Tetragonal Ti5CoSb9 from first principles

The starting structure is that of Zr5NiSb9 (P4/n), with Ni replaced by Co, and Zr replaced by Ti.

Method
VASP relaxed the atoms and the lattice in PBE, with PBE PAW potentials (Ti_pv, Co, Sb), a 520 eV cutoff, Gaussian smearing of 0.1 eV and 3×3×3 k-points along the computed cell's own vectors. The spins are collinear and spin–orbit coupling is left out, so no moment has an orbital part. An atom's moment is the part within a sphere round it, so the atoms' moments needn't add up to the cell's.

Computing times, on virtual CPUs of a shared server
Method | k-points | Work | Runs | Total CPU time
PBE (VASP) | 3×3×3 | 1 cell of 30 atoms, relaxed | 3 | 1.7 h
A total includes any relaxation, mostly from another method's geometry, and further runs for band edges, spin states, other properties or references, whose cells and meshes can differ.

The PBE formation energy is against the pure elements, each relaxed by the same method, and has no fitted corrections. In a test on known compounds, such values lay typically 0.05 eV per atom from measured enthalpies, and over 0.18 in one case of ten. It doesn't show whether the crystal is stable against other compounds.

Structure
The crystal is tetragonal, P4/n (No. 85, origin choice 1), with a = 8.690 Å, c = 8.377 Å. These and the sites are of the conventional cell, and the computed one has 30 atoms.

Element | Site | Position | Spin moment in PBE (μB)
Ti | 2c | 1/2, 0, 0.2545 | 0.00
Ti | 8g | 0.1025, 0.2014, 0.2629 | 0.00
Co | 2a | 0, 0, 0 | 0.00
Sb | 8g | 0.2730, 0.0835, 0.0005 | 0.00
Sb | 2c | 0, 1/2, 0.3885 | 0.00
Sb | 8g | 0.0990, 0.1982, 0.6187 | 0.00

Results
Property | Method and value
Net spin moment of the 30-atom cell | PBE gives 0.00 μB
Formation energy | PBE gives −0.308 eV/atom
Volume | PBE gives 21.09 Å³ per atom

In PBE the state given has no atom with a moment of 0.1 μB or more, and no gap or one of under 0.1 eV. Its spins started with sizes of 2.5 μB on Co. The crystal was first relaxed from a start with parallel spins, and one other pattern of signs was then tried at that geometry. That ended with much the same moments as the first. An order that wasn't tried may lie lower. The relaxation kept the symmetry of the atoms and their starting spins. Any distortions of under 0.02 Å were then averaged out.